Relaxed structures: MgYPdAu

The outermost plane of Au on both faces of a (110) film of MgYPdAu was replaced by Cu, Zn or Ag. The film has 20 atoms in its cell. They relaxed, at the in-plane lattice that an earlier step gave it.

A (110) film of MgYPdAu, about 12 Å thick, relaxed in PBEsol:
20
Lattice="6.7529 0 0 0 4.775 0 0 0 22.5507" pbc="T T F"
Y 3.383 2.387 6.408
Au 1.623 0 6.631
Mg 6.747 2.387 6.575
Pd 5.135 0 6.724
Mg 3.37 0 8.844
Pd 1.776 2.387 8.785
Au 4.976 2.387 8.816
Y 6.745 0 8.964
Au 1.744 0 11.275
Pd 5.03 0 11.275
Y 3.382 2.387 11.275
Mg 6.745 2.387 11.275
Y 6.745 0 13.587
Mg 3.37 0 13.707
Au 4.976 2.387 13.734
Pd 1.776 2.387 13.766
Pd 5.135 0 15.827
Au 1.623 0 15.92
Mg 6.747 2.387 15.976
Y 3.383 2.387 16.143

A (110) film of MgYPdAu, about 12 Å thick, with Cu for the outermost Au, relaxed in PBEsol:
20
Lattice="6.7529 0 0 0 4.775 0 0 0 22.7333" pbc="T T F"
Y 3.395 2.387 6.515
Mg 6.747 2.387 6.703
Pd 5.041 0 6.837
Cu 1.738 0 6.895
Pd 1.785 2.387 8.785
Au 4.982 2.387 8.946
Y 0 0 9.021
Mg 3.373 0 8.996
Au 1.686 0 11.367
Pd 5.042 0 11.367
Y 3.337 2.387 11.367
Mg 6.719 2.387 11.367
Y 0 0 13.712
Mg 3.373 0 13.738
Au 4.982 2.387 13.787
Pd 1.785 2.387 13.949
Cu 1.738 0 15.838
Pd 5.041 0 15.896
Mg 6.747 2.387 16.031
Y 3.395 2.387 16.218

A (110) film of MgYPdAu, about 12 Å thick, with Zn for the outermost Au, relaxed in PBEsol:
20
Lattice="6.7529 0 0 0 4.775 0 0 0 22.7333" pbc="T T F"
Y 3.448 2.387 6.472
Zn 1.651 0 6.691
Mg 6.732 2.387 6.7
Pd 5.12 0 6.814
Pd 1.818 2.387 8.732
Au 4.962 2.387 8.947
Mg 3.372 0 8.963
Y 6.744 0 9.05
Au 1.691 0 11.367
Pd 5.012 0 11.367
Y 3.315 2.387 11.367
Mg 6.701 2.387 11.367
Y 6.744 0 13.683
Mg 3.372 0 13.77
Au 4.962 2.387 13.787
Pd 1.818 2.387 14.001
Pd 5.12 0 15.92
Zn 1.651 0 16.042
Mg 6.732 2.387 16.033
Y 3.448 2.387 16.261

A (110) film of MgYPdAu, about 12 Å thick, with Ag for the outermost Au, relaxed in PBEsol:
20
Lattice="6.7529 0 0 0 4.775 0 0 0 22.7333" pbc="T T F"
Y 3.455 2.387 6.474
Ag 1.573 0 6.648
Mg 6.732 2.387 6.675
Pd 5.156 0 6.798
Pd 1.81 2.387 8.77
Mg 3.374 0 8.921
Au 4.966 2.387 8.935
Y 6.746 0 9.062
Au 1.718 0 11.367
Pd 5.017 0 11.367
Y 3.338 2.387 11.367
Mg 6.713 2.387 11.367
Y 6.746 0 13.671
Mg 3.374 0 13.812
Au 4.966 2.387 13.798
Pd 1.81 2.387 13.963
Pd 5.156 0 15.936
Ag 1.573 0 16.085
Mg 6.732 2.387 16.058
Y 3.455 2.387 16.259
